Relaxed structures: InGa4Sb5

Films of InGa4Sb5 with (11-20) faces were cut to different thicknesses. Each has the bulk's composition, and bare surfaces. Indices refer to the conventional cell of the ordered crystal (R3m). On the cubic axes of the simpler crystal in which Ga and In aren't told apart, (11-20) is of the type {110}. The in-plane lattice was held at the bulk's, and all atoms relaxed.

InGa4Sb5 (R3m), relaxed in PBE:
{"group": "R3m", "cell": {"a": 4.458, "c": 54.559}, "sites": [["Ga", "3a", 0, 0, 0.002], ["Ga", "3a", 0, 0, 0.1978], ["Ga", "3a", 0, 0, 0.4006], ["Ga", "3a", 0, 0, 0.7993], ["In", "3a", 0, 0, 0.6004], ["Sb", "3a", 0, 0, 0.0514], ["Sb", "3a", 0, 0, 0.247], ["Sb", "3a", 0, 0, 0.45], ["Sb", "3a", 0, 0, 0.6528], ["Sb", "3a", 0, 0, 0.8486]]}

The (11-20) surface of InGa4Sb5 (R3m), 4.5 Å film, relaxed in PBE:
20
Lattice="18.3676 0 0 -1.082 7.6452 0 0 0 15.229" pbc="T T F"
Sb 4.635 1.799 6.035
Sb 0.066 6.213 6.23
Sb 12.034 0.224 6.262
Sb 15.25 3.223 6.259
Sb 7.736 4.87 6.258
Ga 6.913 2.511 7.239
Ga 14.386 0.922 7.326
Ga 17.598 3.915 7.338
Ga 10.088 5.566 7.323
In 2.585 7.07 7.295
Ga 18.139 0.093 7.891
Ga 10.629 1.743 7.906
In 3.126 3.248 7.934
Ga 13.845 4.744 7.903
Ga 6.372 6.334 7.99
Sb 8.277 1.048 8.971
Sb 0.607 2.391 8.999
Sb 11.493 4.047 8.967
Sb 14.709 7.046 8.97
Sb 4.094 5.621 9.193

The (11-20) surface of InGa4Sb5 (R3m), 6.7 Å film, relaxed in PBE:
30
Lattice="18.3676 0 0 -1.082 7.6452 0 0 0 17.4579" pbc="T T F"
Sb 4.457 2.033 6.083
Sb 11.841 0.408 6.289
Sb 15.049 3.427 6.293
Sb 7.605 5.003 6.285
Sb -0.199 6.47 6.275
In 2.549 7.061 6.815
Ga 6.94 2.487 6.94
Ga 14.366 0.931 6.988
Ga 17.577 3.957 6.987
Ga 10.124 5.545 6.982
Sb 8.3 0.991 8.729
Ga 11.015 1.331 8.729
Sb 0.615 2.446 8.729
In 3.518 2.803 8.729
Sb 11.514 4.033 8.729
Ga 14.227 4.36 8.729
Sb 4.096 5.615 8.729
Ga 6.806 5.919 8.729
Sb 14.682 7.068 8.729
Ga -0.968 7.382 8.729
Ga 14.366 0.931 10.47
Ga 6.94 2.487 10.518
Ga 17.577 3.957 10.471
Ga 10.124 5.545 10.476
In 2.549 7.061 10.643
Sb 11.841 0.408 11.169
Sb 15.049 3.427 11.165
Sb 7.605 5.003 11.173
Sb -0.199 6.47 11.183
Sb 4.457 2.033 11.375

The (11-20) surface of InGa4Sb5 (R3m), 8.9 Å film, relaxed in PBE:
40
Lattice="18.3676 0 0 -1.082 7.6452 0 0 0 19.6869" pbc="T T F"
Sb 4.502 1.993 5.935
Sb 11.866 0.396 6.283
Sb 15.027 3.427 6.284
Sb 7.596 5.01 6.276
Sb -0.203 6.468 6.26
In 2.51 7.129 6.914
Ga 6.895 2.526 7.011
Ga 14.342 0.972 7.113
Ga 17.509 4.007 7.093
Ga 10.07 5.592 7.1
In 3.405 2.915 8.438
Ga 10.928 1.424 8.611
Ga 14.12 4.457 8.624
Ga 6.688 6.024 8.62
Ga -1.032 7.483 8.628
Sb 8.246 1.056 8.799
Sb 0.557 2.513 8.791
Sb 11.44 4.091 8.824
Sb 4.017 5.67 8.816
Sb 14.65 7.121 8.83
Sb 11.981 0.268 10.863
Sb 4.558 1.847 10.871
Sb 15.191 3.298 10.857
Sb 7.705 4.879 10.888
Sb 0.016 6.335 10.896
Ga 14.661 0.635 11.063
Ga 7.229 2.201 11.067
Ga -0.491 3.661 11.059
Ga 10.387 5.246 11.076
In 2.864 6.737 11.249
Ga 18.049 0.185 12.594
Ga 10.611 1.769 12.587
Ga 13.801 4.795 12.574
Ga 6.354 6.349 12.676
In 3.051 3.307 12.773
Sb 8.137 1.187 13.411
Sb 0.338 2.646 13.427
Sb 11.325 4.219 13.404
Sb 14.486 7.25 13.403
Sb 3.961 5.816 13.751
